Computed properties of MnFe3Ru2Ni2 (I4mm)

MnFe3Ru2Ni2 was modelled from Mn2RuNi (P4/mmm; itself made from FeRh by substitution) by replacing 75% of the Mn by Fe in an ordered pattern.

Quantum ESPRESSO relaxed the cell in PBE, with GBRV 1.5 ultrasoft PBE pseudopotentials, cutoffs of 45 Ry for the orbitals and 360 Ry for the density, and Gaussian smearing of 0.1 eV. A copy was also relaxed with the machine-learned potential PET-OMat-S and AM05 (VASP).

Computing times, on virtual CPUs of a shared server
Method | k-points | One run
PBE (Quantum ESPRESSO) | 9×9×9 | 8.1 min on 16 CPUs
AM05 (VASP) | 9×9×9 | not given
PET-OMat-S | n/a | under 1 s on 1 CPU
One run is the wall time to compute the 8-atom cell from scratch, at fixed geometry with those k-points, plus any analysis of its bands, orbitals and charges, which differs between methods.

The formation energy's elemental references include antiferromagnetic fcc Mn. The density of states is a broadened average over interpolated bands, and can be 20% or more from the value at the Fermi level itself. The spins were started parallel, and another order may lie lower.

The crystal is tetragonal (I4mm). Its primitive cell in POSCAR format:
MnFe3Ru2Ni2
1.0
-2.9709 2.9709 0
-2.9709 -2.9709 0
2.9709 0 5.6672
Fe Mn Ni Ru
3 1 2 2
Direct
0.3691 0.3691 0.7382
0.8701 0.8701 0.7402
0.1314 0.1314 0.2629
0.6284 0.6284 0.2568
0.2506 0.7506 0.5012
0.7506 0.2506 0.5012
0.9999 0.4999 0.9998
0.4999 0.9999 0.9998

Property | PBE | PET-OMat-S | AM05
Formation energy (eV/atom) | 0.110 | 0.109 | 0.165
Spin moment per atom (μB) | 1.77 | n/a | 1.38
Volume per atom (Å³) | 12.51 | 12.52 | 11.61
Bulk modulus (GPa) | n/a | 154 | n/a
Density of states within 0.4 eV of E_F (states/eV per atom) | 1.35 | n/a | 1.40

It has no band gap in PBE, and the states at the Fermi level are mainly Fe d, Ru d and Ni d.

At 0 K, PET-OMat-S finds it unstable, with imaginary vibration in a supercell of 64 atoms (down to 61i cm⁻¹). In PBE it is unstable against its elements.